Relaxed structures: In3GaSbAs3

In In3GaSbAs3, every Ga atom was replaced by B or Al. Each began in the structure of In3GaSbAs3, and the atoms and the lattice relaxed within its symmetry.

In3GaSbAs3 (Amm2), relaxed in optPBE-vdW (VASP):
{"group": "Amm2", "cell": {"a": 4.406, "b": 8.786, "c": 12.456}, "sites": [["As", "2a", 0, 0, 0.9992], ["As", "4e", 0.5, 0.2402, 0.2546], ["Ga", "2b", 0.5, 0, 0.3668], ["In", "2b", 0.5, 0, 0.8752], ["In", "4d", 0, 0.2416, 0.1292], ["Sb", "2a", 0, 0, 0.4912]]}

In3GaSbAs3 (Amm2), relaxed in r2SCAN+rVV10 (our DFT code):
{"group": "Amm2", "cell": {"a": 4.31, "b": 8.595, "c": 12.18}, "sites": [["As", "2a", 0, 0, 0.9989], ["As", "4e", 0.5, 0.24, 0.2547], ["Ga", "2b", 0.5, 0, 0.3667], ["In", "2b", 0.5, 0, 0.875], ["In", "4d", 0, 0.2414, 0.1294], ["Sb", "2a", 0, 0, 0.491]]}

In3GaSbAs3 (Amm2), relaxed in HSE12 (VASP):
{"group": "Amm2", "cell": {"a": 4.313, "b": 8.595, "c": 12.209}, "sites": [["As", "2a", 0, 0, 0.999], ["As", "4e", 0.5, 0.2406, 0.2544], ["Ga", "2b", 0.5, 0, 0.3668], ["In", "2b", 0.5, 0, 0.8752], ["In", "4d", 0, 0.2413, 0.1294], ["Sb", "2a", 0, 0, 0.4915]]}

In3BSbAs3 (Amm2), relaxed in PBEsol (VASP):
{"group": "Amm2", "cell": {"a": 4.141, "b": 8.286, "c": 11.873}, "sites": [["As", "2a", 0, 0, 0.9969], ["As", "4e", 0.5, 0.2141, 0.2656], ["B", "2b", 0.5, 0, 0.3659], ["In", "2b", 0.5, 0, 0.8705], ["In", "4d", 0, 0.2417, 0.1304], ["Sb", "2a", 0, 0, 0.4746]]}

In3BSbAs3 (Amm2), relaxed in LDA (our DFT code):
{"group": "Amm2", "cell": {"a": 4.099, "b": 8.201, "c": 11.75}, "sites": [["As", "2a", 0, 0, 0.9969], ["As", "4e", 0.5, 0.2142, 0.2656], ["B", "2b", 0.5, 0, 0.3659], ["In", "2b", 0.5, 0, 0.8703], ["In", "4d", 0, 0.2419, 0.1305], ["Sb", "2a", 0, 0, 0.4747]]}

In3BSbAs3 (Amm2), relaxed in optPBE-vdW (VASP):
{"group": "Amm2", "cell": {"a": 4.227, "b": 8.448, "c": 12.117}, "sites": [["As", "2a", 0, 0, 0.9975], ["As", "4e", 0.5, 0.214, 0.2656], ["B", "2b", 0.5, 0, 0.3646], ["In", "2b", 0.5, 0, 0.8717], ["In", "4d", 0, 0.242, 0.1303], ["Sb", "2a", 0, 0, 0.4743]]}

In3BSbAs3 (Amm2), relaxed in HSE06 (our DFT code):
{"group": "Amm2", "cell": {"a": 4.152, "b": 8.287, "c": 11.917}, "sites": [["As", "2a", 0, 0, 0.9966], ["As", "4e", 0.5, 0.2149, 0.265], ["B", "2b", 0.5, 0, 0.3657], ["In", "2b", 0.5, 0, 0.8716], ["In", "4d", 0, 0.2408, 0.1305], ["Sb", "2a", 0, 0, 0.475]]}

In3AlSbAs3 (Amm2), relaxed in LDA (our DFT code):
{"group": "Amm2", "cell": {"a": 4.281, "b": 8.523, "c": 12.07}, "sites": [["Al", "2b", 0.5, 0, 0.3651], ["As", "2a", 0, 0, 0.9999], ["As", "4e", 0.5, 0.2417, 0.2546], ["In", "2b", 0.5, 0, 0.8759], ["In", "4d", 0, 0.2427, 0.1295], ["Sb", "2a", 0, 0, 0.491]]}

In3AlSbAs3 (Amm2), relaxed in optPBE-vdW (VASP):
{"group": "Amm2", "cell": {"a": 4.407, "b": 8.767, "c": 12.438}, "sites": [["Al", "2b", 0.5, 0, 0.3654], ["As", "2a", 0, 0, 0.9998], ["As", "4e", 0.5, 0.2399, 0.255], ["In", "2b", 0.5, 0, 0.8758], ["In", "4d", 0, 0.2427, 0.1294], ["Sb", "2a", 0, 0, 0.4901]]}

In3AlSbAs3 (Amm2), relaxed in r2SCAN+rVV10 (our DFT code):
{"group": "Amm2", "cell": {"a": 4.32, "b": 8.598, "c": 12.181}, "sites": [["Al", "2b", 0.5, 0, 0.3653], ["As", "2a", 0, 0, 0.9996], ["As", "4e", 0.5, 0.2408, 0.2548], ["In", "2b", 0.5, 0, 0.8757], ["In", "4d", 0, 0.2425, 0.1295], ["Sb", "2a", 0, 0, 0.4907]]}

In3AlSbAs3 (Amm2), relaxed in HSE12 (VASP):
{"group": "Amm2", "cell": {"a": 4.318, "b": 8.592, "c": 12.199}, "sites": [["Al", "2b", 0.5, 0, 0.3653], ["As", "2a", 0, 0, 0.9997], ["As", "4e", 0.5, 0.2411, 0.2546], ["In", "2b", 0.5, 0, 0.876], ["In", "4d", 0, 0.2423, 0.1295], ["Sb", "2a", 0, 0, 0.4909]]}

In3AlSbAs3 (Amm2), relaxed in HSE06 (our DFT code):
{"group": "Amm2", "cell": {"a": 4.333, "b": 8.626, "c": 12.239}, "sites": [["Al", "2b", 0.5, 0, 0.3655], ["As", "2a", 0, 0, 0.9997], ["As", "4e", 0.5, 0.241, 0.2546], ["In", "2b", 0.5, 0, 0.8759], ["In", "4d", 0, 0.2424, 0.1294], ["Sb", "2a", 0, 0, 0.4908]]}
